Relaxed structures: HfSnO

In HfSnO, every Hf atom was replaced by Ti, Ge or Pt. Each began in the structure of HfSnO, and the atoms and the lattice relaxed within its symmetry.

HfSnO (P3m1), relaxed in rVV10 (our DFT code):
{"group": "P3m1", "cell": {"a": 3.39, "c": 6.421}, "sites": [["Hf", "1b", "1/3", "2/3", 0.9819], ["O", "1a", 0, 0, 0.8688], ["Sn", "1c", "2/3", "1/3", 0.3747]]}

HfSnO (P3m1), relaxed in vdW-DF3-opt2 (Quantum ESPRESSO):
{"group": "P3m1", "cell": {"a": 3.349, "c": 6.326}, "sites": [["Hf", "1b", "1/3", "2/3", 0.9818], ["O", "1a", 0, 0, 0.8696], ["Sn", "1c", "2/3", "1/3", 0.374]]}

TiSnO (P3m1), unstable to distortion according to a learned potential, relaxed in rVV10 (our DFT code):
{"group": "P3m1", "cell": {"a": 3.187, "c": 6.549}, "sites": [["O", "1a", 0, 0, 0.8771], ["Sn", "1c", "2/3", "1/3", 0.366], ["Ti", "1b", "1/3", "2/3", 0.9822]]}

TiSnO (P3m1), unstable to distortion according to a learned potential, relaxed in LDA (GPAW):
{"group": "P3m1", "cell": {"a": 3.097, "c": 6.41}, "sites": [["O", "1a", 0, 0, 0.8753], ["Sn", "1c", "2/3", "1/3", 0.3658], ["Ti", "1b", "1/3", "2/3", 0.9843]]}

TiSnO (P3m1), unstable to distortion according to a learned potential, relaxed in vdW-DF3-opt2 (Quantum ESPRESSO):
{"group": "P3m1", "cell": {"a": 3.143, "c": 6.509}, "sites": [["O", "1a", 0, 0, 0.8772], ["Sn", "1c", "2/3", "1/3", 0.3638], ["Ti", "1b", "1/3", "2/3", 0.9844]]}

TiSnO (P3m1), unstable to distortion according to a learned potential, relaxed in r2SCAN+rVV10 (our DFT code):
{"group": "P3m1", "cell": {"a": 3.136, "c": 6.522}, "sites": [["O", "1a", 0, 0, 0.8777], ["Sn", "1c", "2/3", "1/3", 0.3631], ["Ti", "1b", "1/3", "2/3", 0.9845]]}

GeSnO (P3m1), unstable to distortion according to a learned potential, relaxed in LDA (GPAW):
{"group": "P3m1", "cell": {"a": 3.078, "c": 6.184}, "sites": [["Ge", "1b", "1/3", "2/3", 0.9901], ["O", "1a", 0, 0, 0.8301], ["Sn", "1c", "2/3", "1/3", 0.4051]]}

GeSnO (P3m1), unstable to distortion according to a learned potential, relaxed in vdW-DF3-opt2 (Quantum ESPRESSO):
{"group": "P3m1", "cell": {"a": 3.136, "c": 6.357}, "sites": [["Ge", "1b", "1/3", "2/3", 0.9863], ["O", "1a", 0, 0, 0.834], ["Sn", "1c", "2/3", "1/3", 0.4052]]}

GeSnO (P3m1), unstable to distortion according to a learned potential, relaxed in r2SCAN+rVV10 (our DFT code):
{"group": "P3m1", "cell": {"a": 3.103, "c": 6.387}, "sites": [["Ge", "1b", "1/3", "2/3", 0.9909], ["O", "1a", 0, 0, 0.8406], ["Sn", "1c", "2/3", "1/3", 0.3939]]}

PtSnO (P3m1), unstable to distortion according to a learned potential, relaxed in LDA (GPAW):
{"group": "P3m1", "cell": {"a": 3.191, "c": 5.232}, "sites": [["O", "1a", 0, 0, 0.6629], ["Pt", "1b", "1/3", "2/3", 0.108], ["Sn", "1c", "2/3", "1/3", 0.4545]]}

PtSnO (P3m1), unstable to distortion according to a learned potential, relaxed in vdW-DF3-opt2 (Quantum ESPRESSO):
{"group": "P3m1", "cell": {"a": 3.246, "c": 5.339}, "sites": [["O", "1a", 0, 0, 0.66], ["Pt", "1b", "1/3", "2/3", 0.1112], ["Sn", "1c", "2/3", "1/3", 0.4542]]}

PtSnO (P3m1), unstable to distortion according to a learned potential, relaxed in r2SCAN+rVV10 (our DFT code):
{"group": "P3m1", "cell": {"a": 3.232, "c": 5.291}, "sites": [["O", "1a", 0, 0, 0.6591], ["Pt", "1b", "1/3", "2/3", 0.112], ["Sn", "1c", "2/3", "1/3", 0.4543]]}

TiSnO (P3m1), held on the lattice of HfSnO, relaxed in rVV10 (our DFT code):
{"group": "P3m1", "cell": {"a": 3.39, "c": 6.421}, "sites": [["O", "1a", 0, 0, 0.9008], ["Sn", "1c", "2/3", "1/3", 0.3612], ["Ti", "1b", "1/3", "2/3", 0.9634]]}

TiSnO (P3m1), held on the lattice of HfSnO, relaxed in LDA (GPAW):
{"group": "P3m1", "cell": {"a": 3.303, "c": 6.227}, "sites": [["O", "1a", 0, 0, 0.9041], ["Sn", "1c", "2/3", "1/3", 0.3617], ["Ti", "1b", "1/3", "2/3", 0.9597]]}

TiSnO (P3m1), held on the lattice of HfSnO, relaxed in vdW-DF3-opt2 (Quantum ESPRESSO):
{"group": "P3m1", "cell": {"a": 3.349, "c": 6.325}, "sites": [["O", "1a", 0, 0, 0.8993], ["Sn", "1c", "2/3", "1/3", 0.3602], ["Ti", "1b", "1/3", "2/3", 0.9659]]}

TiSnO (P3m1), held on the lattice of HfSnO, relaxed in r2SCAN+rVV10 (our DFT code):
{"group": "P3m1", "cell": {"a": 3.339, "c": 6.348}, "sites": [["O", "1a", 0, 0, 0.8935], ["Sn", "1c", "2/3", "1/3", 0.3593], ["Ti", "1b", "1/3", "2/3", 0.9726]]}
